Computed properties of Pt3S2O2 (P4232)

Pt3S2O2 was modelled from Pt3O4 (Pm-3n) by replacing 50% of the O by S in an ordered pattern.

Method
Structure relaxed by r2SCAN in the program VASP. Also run on that structure: r2SCAN-L (VASP). Relaxed separately: PBEsol (VASP) and the machine-learned potential SevenNet-l3i5.

Computing times, on virtual CPUs of a shared Intel Xeon server
Method | k-points | One run
r2SCAN (VASP) | 6×6×6 | not given
r2SCAN (GPAW) | 6×6×6 | 17 min on 8 CPUs
PBEsol (VASP) | 6×6×6 | not given
r2SCAN-L (VASP) | 6×6×6 | not given
LAK (VASP) | 6×6×6 | not given
SevenNet-l3i5 | n/a | 1.1 s on 1 CPU
One run is the wall time to compute the 14-atom cell from scratch, at fixed geometry with those k-points, plus any analysis of its bands, orbitals and charges, which differs between methods.

A machine-learned potential finds that this structure, once disturbed, distorts and gains at least 32 meV per atom. The formation energy's elemental references include the S8 molecule. r2SCAN-L is an orbital-free form of r2SCAN, which takes the density's Laplacian in place of the kinetic energy density. The density of states is a broadened average over interpolated bands, and can be 20% or more from the value at the Fermi level itself.

Structure
data_Pt3S2O2
_symmetry_space_group_name_H-M 'P4232'
_symmetry_Int_Tables_number 208
_cell_length_a 6.123
_cell_length_b 6.123
_cell_length_c 6.123
_cell_angle_alpha 90
_cell_angle_beta 90
_cell_angle_gamma 90
loop_
_atom_site_label
_atom_site_fract_x
_atom_site_fract_y
_atom_site_fract_z
S1 0.25 0.25 0.25
O1 0.25 0.25 0.75
Pt1 0 0.5 0.25

Properties
Method | Formation energy (eV/atom) | Volume per atom (Å³) | Density of states within 0.4 eV of E_F (states/eV per atom)
r2SCAN | −0.157 | 16.39 | 0.78
PBEsol | −0.115 | 16.17 | 0.89
SevenNet-l3i5 | −0.063 | 16.12 | n/a
r2SCAN-L | n/a | n/a | 0.92

It has no band gap in r2SCAN, and the states at the Fermi level are mainly Pt d and S p.

Stability
At 0 K, SevenNet-l3i5 finds it unstable against strain.